AgReS4 (Fd-3m)

AgReS4 was derived from CsReO4 (I41/amd) by replacing O by S, then replacing Cs by Ag.

The geometry is from PBE (Quantum ESPRESSO, 50 Ry cutoff) under symmetry constraints. Single-point runs followed with the hybrid PBE0@PBE (GPAW).

Computing times, on virtual CPUs of a shared server
Method | k-points | One run
PBE (Quantum ESPRESSO) | 4×4×4 | 2.9 min on 8 CPUs
r2SCAN (VASP) | 4×4×4 | not given
PBE0@PBE (GPAW) | 2×2×2 | not given
One run is the wall time to compute the 12-atom cell from scratch, at fixed geometry with those k-points, plus any analysis of its bands, orbitals and charges, which differs between methods.

The cell's proportions changed by 98% as it relaxed. A machine-learned potential finds that this structure, once disturbed, distorts and gains at least 99 meV per atom. Spin-orbit coupling is left out of the properties listed below, though the crystal holds Re. The formation energy's elemental references include the S8 molecule.

The crystal is cubic (Fd-3m). Its primitive cell in extended XYZ format, in Å:
12
Lattice="0 -7.6753 0 -7.6753 0 0 3.8376 -3.8376 -5.4279" pbc="T T T"
S 0 -5.592 -1.474
S 1.754 -7.675 -4.188
S -1.754 -7.675 -4.188
S -3.838 -2.083 -1.24
S -3.838 -5.592 -1.24
S -1.754 -3.838 -3.954
S 1.754 -3.838 -3.954
S 0 -2.083 -1.474
Ag -3.838 -7.675 -2.714
Ag 0 0 0
Re -3.838 -3.838 0
Re 0 -3.838 -2.714

Re has 4 S at 2.15 Å; Ag has 4 S at 2.55 Å.

Property | PBE | PBE0@PBE
Band gap (eV) | 1.34 | 2.69
Formation energy (eV/atom) | −0.017 | n/a
Volume per atom (Å³) | 26.65 | n/a

In PBE the gap is nearly direct; the valence edge is mainly S p; the conduction edge is mainly Re d and S p. The machine-learned potential SevenNet-0 has no result, as it relaxes the crystal to another structure.